Relaxed structures: ZrNiAl

Films of ZrNiAl with (10-10) faces were cut to different thicknesses. Each has the bulk's composition, and bare surfaces. Indices refer to the conventional cell of the ordered crystal (P-62m). The in-plane lattice was held at the bulk's, and all atoms relaxed.

ZrNiAl (P-62m), relaxed in r2SCAN (VASP):
{"group": "P-62m", "cell": {"a": 6.837, "c": 3.518}, "sites": [["Al", "3f", 0, 0.2465, 0], ["Ni", "1b", 0, 0, 0.5], ["Ni", "2c", "1/3", "2/3", 0], ["Zr", "3g", 0, 0.5889, 0.5]]}

The (10-10) surface of ZrNiAl (P-62m), 5.9 Å film, relaxed in r2SCAN (VASP):
9
Lattice="6.8424 0 0 0 3.5126 0 0 0 17.8461" pbc="T T F"
Zr 1.972 1.756 6.655
Ni 0.037 0 7.128
Al 4.295 0 7.391
Al 1.758 0 8.923
Ni 3.399 1.756 8.923
Zr 6.183 1.756 8.923
Al 4.295 0 10.455
Ni 0.037 0 10.718
Zr 1.972 1.756 11.191

The (10-10) surface of ZrNiAl (P-62m), 11.8 Å film, relaxed in r2SCAN (VASP):
18
Lattice="6.8424 0 0 0 3.5126 0 0 0 23.767" pbc="T T F"
Zr 1.97 1.756 6.636
Ni 0.066 0 7.103
Al 4.31 0 7.355
Ni 3.408 1.756 8.899
Zr 6.202 1.756 8.881
Al 1.737 0 8.97
Al 4.255 0 10.376
Ni 6.833 0 10.891
Zr 2.011 1.756 11.373
Zr 5.432 1.756 12.394
Ni 3.412 0 12.876
Al 0.834 0 13.391
Al 5.158 0 14.797
Zr 2.781 1.756 14.886
Ni 6.829 1.756 14.868
Al 0.888 0 16.412
Ni 3.487 0 16.664
Zr 5.391 1.756 17.131

The (10-10) surface of ZrNiAl (P-62m), 17.8 Å film, relaxed in r2SCAN (VASP):
27
Lattice="6.8424 0 0 0 3.5126 0 0 0 29.6879" pbc="T T F"
Zr 1.977 1.756 6.636
Ni 0.071 0 7.11
Al 4.316 0 7.361
Ni 3.411 1.756 8.904
Zr 6.209 1.756 8.891
Al 1.741 0 8.973
Al 4.262 0 10.381
Ni 6.838 0 10.904
Zr 2.017 1.756 11.371
Zr 5.424 1.756 12.406
Ni 3.41 0 12.877
Al 0.829 0 13.385
Al 5.145 0 14.844
Zr 2.802 1.756 14.844
Ni 6.834 1.756 14.844
Al 0.829 0 16.303
Ni 3.41 0 16.811
Zr 5.424 1.756 17.282
Zr 2.017 1.756 18.317
Ni 6.838 0 18.784
Al 4.262 0 19.307
Al 1.741 0 20.714
Ni 3.411 1.756 20.783
Zr 6.209 1.756 20.797
Al 4.316 0 22.327
Ni 0.071 0 22.578
Zr 1.977 1.756 23.052

The (10-10) surface of ZrNiAl (P-62m), 17.8 Å film, relaxed in PBEsol (VASP):
27
Lattice="6.8076 0 0 0 3.4935 0 0 0 29.6879" pbc="T T F"
Zr 1.949 1.747 6.676
Ni 0.061 0 7.14
Al 4.296 0 7.365
Ni 3.399 1.747 8.925
Zr 6.172 1.747 8.913
Al 1.722 0 8.999
Al 4.249 0 10.407
Ni 6.804 0 10.917
Zr 2.017 1.747 11.375
Zr 5.404 1.747 12.418
Ni 3.395 0 12.884
Al 0.836 0 13.377
Al 5.11 0 14.844
Zr 2.786 1.747 14.844
Ni 6.804 1.747 14.844
Al 0.836 0 16.311
Ni 3.395 0 16.804
Zr 5.404 1.747 17.27
Zr 2.017 1.747 18.313
Ni 6.804 0 18.771
Al 4.249 0 19.281
Al 1.722 0 20.688
Ni 3.399 1.747 20.762
Zr 6.172 1.747 20.775
Al 4.296 0 22.323
Ni 0.061 0 22.548
Zr 1.949 1.747 23.012
